Relaxed structures: CuTe

Biaxial strain was applied to CuTe in the (001) plane. Positive strain is tensile. The atoms and the rest of the lattice relaxed, so that the only stress is the imposed one.

CuTe (Pmmn), relaxed in rVV10 (our DFT code):
{"group": "Pmmn", "origin": 2, "cell": {"a": 3.284, "b": 4.042, "c": 7.122}, "sites": [["Cu", "2a", 0.25, 0.25, 0.9619], ["Te", "2b", 0.25, 0.75, 0.7251]]}

CuTe (Pmmn), relaxed in LDA (VASP):
{"group": "Pmmn", "origin": 2, "cell": {"a": 3.155, "b": 3.906, "c": 6.907}, "sites": [["Cu", "2a", 0.25, 0.25, 0.9635], ["Te", "2b", 0.25, 0.75, 0.7233]]}

CuTe (Pmmn), relaxed in optPBE-vdW (VASP):
{"group": "Pmmn", "origin": 2, "cell": {"a": 3.266, "b": 4.056, "c": 7.309}, "sites": [["Cu", "2a", 0.25, 0.25, 0.9616], ["Te", "2b", 0.25, 0.75, 0.7323]]}

CuTe (Pmmn), relaxed in r2SCAN+rVV10 (our DFT code):
{"group": "Pmmn", "origin": 2, "cell": {"a": 3.221, "b": 3.973, "c": 7.102}, "sites": [["Cu", "2a", 0.25, 0.25, 0.9644], ["Te", "2b", 0.25, 0.75, 0.7314]]}

CuTe (Pmmn), relaxed in HSE06+D3(BJ) (our DFT code):
{"group": "Pmmn", "origin": 2, "cell": {"a": 3.054, "b": 4.033, "c": 6.624}, "sites": [["Cu", "2a", 0.25, 0.25, 0.9501], ["Te", "2b", 0.25, 0.75, 0.7088]]}

CuTe (Pmmn), relaxed in optB88-vdW (CP2K):
{"group": "Pmmn", "origin": 2, "cell": {"a": 3.357, "b": 4.059, "c": 7.194}, "sites": [["Cu", "2a", 0.25, 0.25, 0.9655], ["Te", "2b", 0.25, 0.75, 0.7285]]}

CuTe (Pmmn), +1.5% biaxial strain in the (001) plane, relaxed in r2SCAN+D3(BJ) (our DFT code):
{"group": "Pmmn", "origin": 2, "cell": {"a": 3.253, "b": 4.034, "c": 6.939}, "sites": [["Cu", "2a", 0.25, 0.25, 0.9637], ["Te", "2b", 0.25, 0.75, 0.7294]]}

CuTe (Pmmn), +1.5% biaxial strain in the (001) plane, relaxed in rVV10 (our DFT code):
{"group": "Pmmn", "origin": 2, "cell": {"a": 3.332, "b": 4.103, "c": 7.01}, "sites": [["Cu", "2a", 0.25, 0.25, 0.9627], ["Te", "2b", 0.25, 0.75, 0.7254]]}

CuTe (Pmmn), +1.5% biaxial strain in the (001) plane, relaxed in r2SCAN+rVV10 (our DFT code):
{"group": "Pmmn", "origin": 2, "cell": {"a": 3.27, "b": 4.032, "c": 6.996}, "sites": [["Cu", "2a", 0.25, 0.25, 0.965], ["Te", "2b", 0.25, 0.75, 0.7318]]}

CuTe (Pmmn), +1.5% biaxial strain in the (001) plane, relaxed in HSE06+D3(BJ) (our DFT code):
{"group": "Pmmn", "origin": 2, "cell": {"a": 3.099, "b": 4.093, "c": 6.551}, "sites": [["Cu", "2a", 0.25, 0.25, 0.9504], ["Te", "2b", 0.25, 0.75, 0.71]]}

CuTe (Pmmn), +3% biaxial strain in the (001) plane, relaxed in r2SCAN+D3(BJ) (our DFT code):
{"group": "Pmmn", "origin": 2, "cell": {"a": 3.301, "b": 4.093, "c": 6.815}, "sites": [["Cu", "2a", 0.25, 0.25, 0.9642], ["Te", "2b", 0.25, 0.75, 0.7289]]}

CuTe (Pmmn), +3% biaxial strain in the (001) plane, relaxed in rVV10 (our DFT code):
{"group": "Pmmn", "origin": 2, "cell": {"a": 3.382, "b": 4.163, "c": 6.866}, "sites": [["Cu", "2a", 0.25, 0.25, 0.963], ["Te", "2b", 0.25, 0.75, 0.7244]]}

CuTe (Pmmn), +3% biaxial strain in the (001) plane, relaxed in r2SCAN+rVV10 (our DFT code):
{"group": "Pmmn", "origin": 2, "cell": {"a": 3.318, "b": 4.092, "c": 6.87}, "sites": [["Cu", "2a", 0.25, 0.25, 0.9653], ["Te", "2b", 0.25, 0.75, 0.7313]]}

CuTe (Pmmn), +3% biaxial strain in the (001) plane, relaxed in HSE06+D3(BJ) (our DFT code):
{"group": "Pmmn", "origin": 2, "cell": {"a": 3.145, "b": 4.153, "c": 6.465}, "sites": [["Cu", "2a", 0.25, 0.25, 0.9506], ["Te", "2b", 0.25, 0.75, 0.7106]]}

CuTe (Pmmn), +4.5% biaxial strain in the (001) plane, relaxed in r2SCAN+D3(BJ) (our DFT code):
{"group": "Pmmn", "origin": 2, "cell": {"a": 3.349, "b": 4.153, "c": 6.663}, "sites": [["Cu", "2a", 0.25, 0.25, 0.9647], ["Te", "2b", 0.25, 0.75, 0.7275]]}

CuTe (Pmmn), +4.5% biaxial strain in the (001) plane, relaxed in rVV10 (our DFT code):
{"group": "Pmmn", "origin": 2, "cell": {"a": 3.431, "b": 4.224, "c": 6.708}, "sites": [["Cu", "2a", 0.25, 0.25, 0.9641], ["Te", "2b", 0.25, 0.75, 0.723]]}

CuTe (Pmmn), +4.5% biaxial strain in the (001) plane, relaxed in LDA (VASP):
{"group": "Pmmn", "origin": 2, "cell": {"a": 3.297, "b": 4.081, "c": 6.483}, "sites": [["Cu", "2a", 0.25, 0.25, 0.9646], ["Te", "2b", 0.25, 0.75, 0.7199]]}

CuTe (Pmmn), +4.5% biaxial strain in the (001) plane, relaxed in optPBE-vdW (VASP):
{"group": "Pmmn", "origin": 2, "cell": {"a": 3.413, "b": 4.239, "c": 6.913}, "sites": [["Cu", "2a", 0.25, 0.25, 0.9639], ["Te", "2b", 0.25, 0.75, 0.7308]]}

CuTe (Pmmn), +4.5% biaxial strain in the (001) plane, relaxed in r2SCAN+rVV10 (our DFT code):
{"group": "Pmmn", "origin": 2, "cell": {"a": 3.366, "b": 4.152, "c": 6.723}, "sites": [["Cu", "2a", 0.25, 0.25, 0.966], ["Te", "2b", 0.25, 0.75, 0.73]]}

CuTe (Pmmn), +4.5% biaxial strain in the (001) plane, relaxed in HSE06+D3(BJ) (our DFT code):
{"group": "Pmmn", "origin": 2, "cell": {"a": 3.191, "b": 4.214, "c": 6.361}, "sites": [["Cu", "2a", 0.25, 0.25, 0.9508], ["Te", "2b", 0.25, 0.75, 0.7104]]}

CuTe (Pmmn), +4.5% biaxial strain in the (001) plane, relaxed in optB88-vdW (CP2K):
{"group": "Pmmn", "origin": 2, "cell": {"a": 3.51, "b": 4.243, "c": 6.721}, "sites": [["Cu", "2a", 0.25, 0.25, 0.9679], ["Te", "2b", 0.25, 0.75, 0.7252]]}

CuTe (Pmmn), +4.5% biaxial strain in the (001) plane, other dimensions held, relaxed in r2SCAN+D3(BJ) (our DFT code):
{"group": "Pmmn", "origin": 2, "cell": {"a": 3.349, "b": 4.153, "c": 7.039}, "sites": [["Cu", "2a", 0.25, 0.25, 0.9666], ["Te", "2b", 0.25, 0.75, 0.7399]]}

CuTe (Pmmn), +4.5% biaxial strain in the (001) plane, other dimensions held, relaxed in rVV10 (our DFT code):
{"group": "Pmmn", "origin": 2, "cell": {"a": 3.431, "b": 4.224, "c": 7.134}, "sites": [["Cu", "2a", 0.25, 0.25, 0.9662], ["Te", "2b", 0.25, 0.75, 0.7368]]}

CuTe (Pmmn), +4.5% biaxial strain in the (001) plane, other dimensions held, relaxed in r2SCAN+rVV10 (our DFT code):
{"group": "Pmmn", "origin": 2, "cell": {"a": 3.366, "b": 4.152, "c": 7.1}, "sites": [["Cu", "2a", 0.25, 0.25, 0.9679], ["Te", "2b", 0.25, 0.75, 0.7425]]}

CuTe (Pmmn), +4.5% biaxial strain in the (001) plane, other dimensions held, relaxed in HSE06+D3(BJ) (our DFT code):
{"group": "Pmmn", "origin": 2, "cell": {"a": 3.191, "b": 4.214, "c": 6.621}, "sites": [["Cu", "2a", 0.25, 0.25, 0.9522], ["Te", "2b", 0.25, 0.75, 0.7188]]}
